Relaxed structures: InGaN2

A uniaxial stress strained InGaN2 along [0001]. Positive strain is tensile. Indices refer to the conventional cell of the ordered crystal (R3m). The atoms and the rest of the lattice relaxed, so that the only stress is the imposed one.

InGaN2 (R3m), -1% uniaxial strain along [0001], relaxed in PBEsol (VASP):
{"group": "R3m", "cell": {"a": 3.359, "c": 16.381}, "sites": [["Ga", "3a", 0, 0, 0.0006], ["In", "3a", 0, 0, 0.5002], ["N", "3a", 0, 0, 0.1173], ["N", "3a", 0, 0, 0.6319]]}
